Relaxed structures: NaAuC2

In NaAuC2, one Au atom in 16 was replaced by Zn or Ag. All runs used one cell of 64 atoms, in which the atoms and the lattice relaxed.

NaAuC2 (P4/mmm), relaxed in r2SCAN (our DFT code):
{"group": "P4/mmm", "cell": {"a": 3.728, "c": 5.201}, "sites": [["Au", "1d", 0.5, 0.5, 0.5], ["C", "2h", 0.5, 0.5, 0.119], ["Na", "1a", 0, 0, 0]]}

NaAuC2 (P4/mmm), relaxed in GAM (VASP):
{"group": "P4/mmm", "cell": {"a": 3.866, "c": 5.223}, "sites": [["Au", "1d", 0.5, 0.5, 0.5], ["C", "2h", 0.5, 0.5, 0.1197], ["Na", "1a", 0, 0, 0]]}

NaAuC2 (P4/mmm), relaxed in r2SCAN+D3(BJ)-ATM (our DFT code):
{"group": "P4/mmm", "cell": {"a": 3.685, "c": 5.196}, "sites": [["Au", "1d", 0.5, 0.5, 0.5], ["C", "2h", 0.5, 0.5, 0.1191], ["Na", "1a", 0, 0, 0]]}

NaAuC2 (P4/mmm), relaxed in HISS+SOC (our DFT code):
{"group": "P4/mmm", "cell": {"a": 3.764, "c": 5.183}, "sites": [["Au", "1d", 0.5, 0.5, 0.5], ["C", "2h", 0.5, 0.5, 0.1181], ["Na", "1a", 0, 0, 0]]}

Zn substituting for Au in NaAuC2 (P4/mmm), 1 in 16, relaxed in r2SCAN (our DFT code):
{"group": "I4/mmm", "cell": {"a": 10.493, "c": 20.728}, "sites": [["Au", "2a", 0, 0, 0], ["Au", "4c", 0, 0.5, 0], ["Au", "4d", 0, 0.5, 0.25], ["Au", "4e", 0, 0, 0.2531], ["Au", "8f", 0.25, 0.25, 0.25], ["Au", "8h", 0.2455, 0.2455, 0.5], ["C", "4e", 0, 0, 0.0965], ["C", "4e", 0, 0, 0.1566], ["C", "4e", 0, 0, 0.3494], ["C", "4e", 0, 0, 0.4094], ["C", "8g", 0, 0.5, 0.0951], ["C", "8g", 0, 0.5, 0.1548], ["C", "16m", 0.2468, 0.2468, 0.4049], ["C", "16m", 0.249, 0.249, 0.3452], ["Na", "16n", 0, 0.2498, 0.1239], ["Na", "16n", 0, 0.2532, 0.3681], ["Zn", "2b", 0, 0, 0.5]]}

Zn substituting for Au in NaAuC2 (P4/mmm), 1 in 16, relaxed in PBEsol (our DFT code):
{"group": "I4/mmm", "cell": {"a": 10.454, "c": 20.668}, "sites": [["Au", "2a", 0, 0, 0], ["Au", "4c", 0, 0.5, 0], ["Au", "4d", 0, 0.5, 0.25], ["Au", "4e", 0, 0, 0.2529], ["Au", "8f", 0.25, 0.25, 0.25], ["Au", "8h", 0.2458, 0.2458, 0.5], ["C", "4e", 0, 0, 0.0961], ["C", "4e", 0, 0, 0.1568], ["C", "4e", 0, 0, 0.349], ["C", "4e", 0, 0, 0.4094], ["C", "8g", 0, 0.5, 0.0949], ["C", "8g", 0, 0.5, 0.1551], ["C", "16m", 0.2469, 0.2469, 0.4052], ["C", "16m", 0.2491, 0.2491, 0.3449], ["Na", "16n", 0, 0.2499, 0.1236], ["Na", "16n", 0, 0.2533, 0.3676], ["Zn", "2b", 0, 0, 0.5]]}

Zn substituting for Au in NaAuC2 (P4/mmm), 1 in 16, relaxed in GAM (VASP):
{"group": "I4/mmm", "cell": {"a": 10.889, "c": 20.828}, "sites": [["Au", "2a", 0, 0, 0], ["Au", "4c", 0, 0.5, 0], ["Au", "4d", 0, 0.5, 0.25], ["Au", "4e", 0, 0, 0.2523], ["Au", "8f", 0.25, 0.25, 0.25], ["Au", "8h", 0.2448, 0.2448, 0.5], ["C", "4e", 0, 0, 0.096], ["C", "4e", 0, 0, 0.1563], ["C", "4e", 0, 0, 0.3482], ["C", "4e", 0, 0, 0.4084], ["C", "8g", 0, 0.5, 0.095], ["C", "8g", 0, 0.5, 0.155], ["C", "16m", 0.2462, 0.2462, 0.405], ["C", "16m", 0.2483, 0.2483, 0.345], ["Na", "16n", 0, 0.2495, 0.1242], ["Na", "16n", 0, 0.2545, 0.3692], ["Zn", "2b", 0, 0, 0.5]]}

Zn substituting for Au in NaAuC2 (P4/mmm), 1 in 16, relaxed in HSE06 (our DFT code):
{"group": "I4/mmm", "cell": {"a": 10.672, "c": 20.768}, "sites": [["Au", "2a", 0, 0, 0], ["Au", "4c", 0, 0.5, 0], ["Au", "4d", 0, 0.5, 0.25], ["Au", "4e", 0, 0, 0.2529], ["Au", "8f", 0.25, 0.25, 0.25], ["Au", "8h", 0.2451, 0.2451, 0.5], ["C", "4e", 0, 0, 0.0966], ["C", "4e", 0, 0, 0.1563], ["C", "4e", 0, 0, 0.3493], ["C", "4e", 0, 0, 0.4089], ["C", "8g", 0, 0.5, 0.0953], ["C", "8g", 0, 0.5, 0.1547], ["C", "16m", 0.2464, 0.2464, 0.4047], ["C", "16m", 0.2486, 0.2486, 0.3453], ["Na", "16n", 0, 0.2503, 0.1242], ["Na", "16n", 0, 0.2548, 0.3682], ["Zn", "2b", 0, 0, 0.5]]}

Ag substituting for Au in NaAuC2 (P4/mmm), 1 in 16, relaxed in r2SCAN (our DFT code):
{"group": "I4/mmm", "cell": {"a": 10.54, "c": 20.832}, "sites": [["Ag", "2b", 0, 0, 0.5], ["Au", "2a", 0, 0, 0], ["Au", "4c", 0, 0.5, 0], ["Au", "4d", 0, 0.5, 0.25], ["Au", "4e", 0, 0, 0.2488], ["Au", "8f", 0.25, 0.25, 0.25], ["Au", "8h", 0.2498, 0.2498, 0.5], ["C", "4e", 0, 0, 0.0947], ["C", "4e", 0, 0, 0.1541], ["C", "4e", 0, 0, 0.3435], ["C", "4e", 0, 0, 0.4029], ["C", "8g", 0, 0.5, 0.0953], ["C", "8g", 0, 0.5, 0.1547], ["C", "16m", 0.2498, 0.2498, 0.1547], ["C", "16m", 0.2499, 0.2499, 0.4047], ["Na", "16n", 0, 0.2493, 0.3738], ["Na", "16n", 0, 0.2501, 0.1248]]}

Ag substituting for Au in NaAuC2 (P4/mmm), 1 in 16, relaxed in PBEsol (our DFT code):
{"group": "I4/mmm", "cell": {"a": 10.509, "c": 20.761}, "sites": [["Ag", "2b", 0, 0, 0.5], ["Au", "2a", 0, 0, 0], ["Au", "4c", 0, 0.5, 0], ["Au", "4d", 0, 0.5, 0.25], ["Au", "4e", 0, 0, 0.2491], ["Au", "8f", 0.25, 0.25, 0.25], ["Au", "8h", 0.2499, 0.2499, 0], ["C", "4e", 0, 0, 0.0945], ["C", "4e", 0, 0, 0.1545], ["C", "4e", 0, 0, 0.3436], ["C", "4e", 0, 0, 0.4036], ["C", "8g", 0, 0.5, 0.095], ["C", "8g", 0, 0.5, 0.155], ["C", "16m", 0.2498, 0.2498, 0.155], ["C", "16m", 0.2499, 0.2499, 0.095], ["Na", "16n", 0, 0.2494, 0.3742], ["Na", "16n", 0, 0.2501, 0.1249]]}

Ag substituting for Au in NaAuC2 (P4/mmm), 1 in 16, relaxed in GAM (VASP):
{"group": "I4/mmm", "cell": {"a": 10.93, "c": 20.938}, "sites": [["Ag", "2b", 0, 0, 0.5], ["Au", "2a", 0, 0, 0], ["Au", "4c", 0, 0.5, 0], ["Au", "4d", 0, 0.5, 0.25], ["Au", "4e", 0, 0, 0.248], ["Au", "8f", 0.25, 0.25, 0.25], ["Au", "8h", 0.2493, 0.2493, 0.5], ["C", "4e", 0, 0, 0.0941], ["C", "4e", 0, 0, 0.1537], ["C", "4e", 0, 0, 0.3421], ["C", "4e", 0, 0, 0.4018], ["C", "8g", 0, 0.5, 0.0951], ["C", "8g", 0, 0.5, 0.1549], ["C", "16m", 0.2496, 0.2496, 0.4049], ["C", "16m", 0.25, 0.25, 0.1549], ["Na", "16n", 0, 0.249, 0.3735], ["Na", "16n", 0, 0.2502, 0.1247]]}

Ag substituting for Au in NaAuC2 (P4/mmm), 1 in 16, relaxed in r2SCAN+D3(BJ)-ATM (our DFT code):
{"group": "I4/mmm", "cell": {"a": 10.421, "c": 20.81}, "sites": [["Ag", "2b", 0, 0, 0.5], ["Au", "2a", 0, 0, 0], ["Au", "4c", 0, 0.5, 0], ["Au", "4d", 0, 0.5, 0.25], ["Au", "4e", 0, 0, 0.2488], ["Au", "8f", 0.25, 0.25, 0.25], ["Au", "8h", 0.2497, 0.2497, 0.5], ["C", "4e", 0, 0, 0.0947], ["C", "4e", 0, 0, 0.1541], ["C", "4e", 0, 0, 0.3436], ["C", "4e", 0, 0, 0.403], ["C", "8g", 0, 0.5, 0.0953], ["C", "8g", 0, 0.5, 0.1547], ["C", "16m", 0.2498, 0.2498, 0.1547], ["C", "16m", 0.2499, 0.2499, 0.4047], ["Na", "16n", 0, 0.2493, 0.3738], ["Na", "16n", 0, 0.2501, 0.1249]]}

Ag substituting for Au in NaAuC2 (P4/mmm), 1 in 16, relaxed in HISS+SOC (our DFT code):
{"group": "I4/mmm", "cell": {"a": 10.645, "c": 20.763}, "sites": [["Ag", "2b", 0, 0, 0.5], ["Au", "2a", 0, 0, 0], ["Au", "4c", 0, 0.5, 0], ["Au", "4d", 0, 0.5, 0.25], ["Au", "4e", 0, 0, 0.2485], ["Au", "8f", 0.25, 0.25, 0.25], ["Au", "8h", 0.2498, 0.2498, 0], ["C", "4e", 0, 0, 0.0948], ["C", "4e", 0, 0, 0.1537], ["C", "4e", 0, 0, 0.3434], ["C", "4e", 0, 0, 0.4023], ["C", "8g", 0, 0.5, 0.0955], ["C", "8g", 0, 0.5, 0.1545], ["C", "16m", 0.2498, 0.2498, 0.1545], ["C", "16m", 0.2499, 0.2499, 0.0955], ["Na", "16n", 0, 0.2491, 0.3736], ["Na", "16n", 0, 0.2501, 0.1249]]}

Ag substituting for Au in NaAuC2 (P4/mmm), 1 in 16, relaxed in HSE06 (our DFT code):
{"group": "I4/mmm", "cell": {"a": 10.726, "c": 20.866}, "sites": [["Ag", "2b", 0, 0, 0.5], ["Au", "2a", 0, 0, 0], ["Au", "4c", 0, 0.5, 0], ["Au", "4d", 0, 0.5, 0.25], ["Au", "4e", 0, 0, 0.2487], ["Au", "8f", 0.25, 0.25, 0.25], ["Au", "8h", 0.2498, 0.2498, 0.5], ["C", "4e", 0, 0, 0.0948], ["C", "4e", 0, 0, 0.1539], ["C", "4e", 0, 0, 0.3436], ["C", "4e", 0, 0, 0.4027], ["C", "8g", 0, 0.5, 0.0954], ["C", "8g", 0, 0.5, 0.1546], ["C", "16m", 0.2499, 0.2499, 0.1546], ["C", "16m", 0.2499, 0.2499, 0.4046], ["Na", "16n", 0, 0.2491, 0.3738], ["Na", "16n", 0, 0.2501, 0.1249]]}
